Relaxed structures: InGa5P6

One point defect at a time was put into InGa5P6: P vacancy (site 3 of 6); P vacancy (site 5 of 6); Ga vacancy (site 4 of 5). The perfect cell has 24 atoms. Its lattice was held, and the atoms relaxed.

InGa5P6 (P1), relaxed in PBE (VASP):
24
Lattice="0.0001 -3.9312 6.4773 -0.0001 -3.9312 -6.4773 10.2355 1.9656 0.0001" pbc="T T T"
P 2.422 -3.932 -5.608
Ga 2.312 -3.931 -3.243
Ga 9.055 -3.932 -3.24
Ga 5.69 -1.965 -3.228
P 1.123 -5.896 -2.56
P 1.123 -1.965 -2.56
P 4.566 -3.93 -2.405
P 7.95 -1.966 -2.402
In 1.127 -5.898 -0.013
Ga 7.904 -5.897 0.009
Ga 4.611 -3.931 0.002
In 1.127 -1.967 -0.013
Ga 7.904 -1.966 0.009
Ga 4.611 0 0.002
P 5.686 -5.897 0.833
P 8.966 -3.931 0.844
P 5.686 -1.965 0.833
P 8.966 0 0.844
P 2.422 -3.932 0.869
Ga 2.312 -3.931 3.234
Ga 9.055 -3.932 3.237
Ga 5.69 -1.965 3.249
P 4.566 -3.93 4.073
P 7.95 -1.966 4.076

A neutral P vacancy (site 3 of 6) in InGa5P6 (P1), 24-atom cell, spin-polarized, relaxed in PBE (VASP):
23
Lattice="0.0001 -3.9312 6.4773 -0.0001 -3.9312 -6.4773 10.2355 1.9656 0.0001" pbc="T T T"
P 2.579 -3.874 -5.656
Ga 9.034 -3.964 -3.274
Ga 2.287 -3.907 -3.301
Ga 5.683 -1.957 -2.735
P 1.109 -5.89 -2.59
P 1.104 -1.954 -2.569
P 4.55 -3.986 -2.434
P 8.007 -1.978 -2.364
Ga 7.43 -5.968 0.027
In 1.08 -5.934 -0.012
Ga 4.774 -4.074 0.021
In 1.181 -1.915 -0.004
Ga 4.886 0.224 0.007
Ga 7.976 -1.995 0.076
P 5.701 -1.952 0.727
P 8.864 -4.064 0.831
P 2.472 -3.961 0.815
P 8.923 0.058 0.821
Ga 5.738 -1.959 3.111
Ga 2.279 -3.933 3.177
Ga 9.025 -3.917 3.214
P 4.55 -3.857 4.035
P 7.908 -1.972 4.084

A neutral P vacancy (site 5 of 6) in InGa5P6 (P1), 24-atom cell, relaxed in PBE (VASP):
23
Lattice="0.0001 -3.9312 6.4773 -0.0001 -3.9312 -6.4773 10.2355 1.9656 0.0001" pbc="T T T"
Ga 9.045 -3.91 -3.287
Ga 5.664 -1.971 -3.269
Ga 2.239 -3.902 -2.799
P 1.111 -1.866 -2.556
P 1.115 -5.939 -2.542
P 4.579 -3.948 -2.416
P 7.934 -1.957 -2.426
Ga 7.859 -5.948 0.017
Ga 4.615 -3.987 0.028
Ga 7.981 -1.922 -0.012
Ga 4.369 -0.155 -0.023
In 1.213 -6.18 0.123
In 1.482 -1.477 0.068
P 2.355 -3.889 0.718
P 5.574 -6.03 0.797
P 8.933 -3.951 0.825
P 5.697 -1.995 0.807
P 9.129 0.043 0.791
Ga 2.343 -3.908 3.075
Ga 9.018 -3.915 3.217
Ga 5.682 -1.996 3.215
P 4.536 -3.945 4.032
P 7.931 -1.944 4.065

A neutral Ga vacancy (site 4 of 5) in InGa5P6 (P1), 24-atom cell, spin-polarized, relaxed in PBE (VASP):
23
Lattice="0.0001 -3.9312 6.4773 -0.0001 -3.9312 -6.4773 10.2355 1.9656 0.0001" pbc="T T T"
P 2.389 -3.917 -5.616
Ga 2.343 -3.921 -3.239
Ga 9.042 -3.933 -3.237
Ga 5.649 -2.008 -3.224
P 1.133 -5.893 -2.579
P 1.132 -1.953 -2.569
P 7.929 -1.967 -2.401
P 4.553 -3.932 -2.328
Ga 7.858 -5.875 0.011
In 1.216 -5.775 -0.011
In 1.184 -2.052 0.002
Ga 7.795 -2.001 0.022
Ga 4.602 -0.011 0.021
P 5.598 -5.872 0.843
P 2.798 -3.9 0.805
P 8.987 -3.912 0.838
P 5.533 -2.046 0.835
P 8.936 -0.03 0.839
Ga 2.347 -3.925 3.159
Ga 9.049 -3.93 3.244
Ga 5.643 -1.933 3.253
P 4.57 -3.937 4.096
P 7.928 -1.967 4.074
